Relaxed structures: GaB4N5

In GaB4N5, every Ga atom was replaced by Sc or In. Each began in the structure of GaB4N5, and the atoms and the lattice relaxed within its symmetry.

ScB4N5 (R3m), unstable to distortion according to a learned potential, relaxed in r2SCAN (VASP):
{"group": "R3m", "cell": {"a": 2.689, "c": 34.673}, "sites": [["B", "3a", 0, 0, 0.1957], ["B", "3a", 0, 0, 0.4095], ["B", "3a", 0, 0, 0.589], ["B", "3a", 0, 0, 0.8026], ["N", "3a", 0, 0, 0.1507], ["N", "3a", 0, 0, 0.3653], ["N", "3a", 0, 0, 0.5437], ["N", "3a", 0, 0, 0.7576], ["N", "3a", 0, 0, 0.9368], ["Sc", "3a", 0, 0, 0.999]]}

InB4N5 (R3m), held on the lattice of GaB4N5, relaxed in r2SCAN (VASP):
{"group": "R3m", "cell": {"a": 2.684, "c": 33.28}, "sites": [["B", "3a", 0, 0, 0.1954], ["B", "3a", 0, 0, 0.41], ["B", "3a", 0, 0, 0.5883], ["B", "3a", 0, 0, 0.8028], ["In", "3a", 0, 0, 0.9974], ["N", "3a", 0, 0, 0.1511], ["N", "3a", 0, 0, 0.367], ["N", "3a", 0, 0, 0.5437], ["N", "3a", 0, 0, 0.7585], ["N", "3a", 0, 0, 0.9356]]}

InB4N5 (R3m), held on the lattice of GaB4N5, relaxed in PBEsol (VASP):
{"group": "R3m", "cell": {"a": 2.676, "c": 33.249}, "sites": [["B", "3a", 0, 0, 0.197], ["B", "3a", 0, 0, 0.4116], ["B", "3a", 0, 0, 0.5897], ["B", "3a", 0, 0, 0.8044], ["In", "3a", 0, 0, 0.0028], ["N", "3a", 0, 0, 0.0647], ["N", "3a", 0, 0, 0.2415], ["N", "3a", 0, 0, 0.4564], ["N", "3a", 0, 0, 0.6329], ["N", "3a", 0, 0, 0.8489]]}
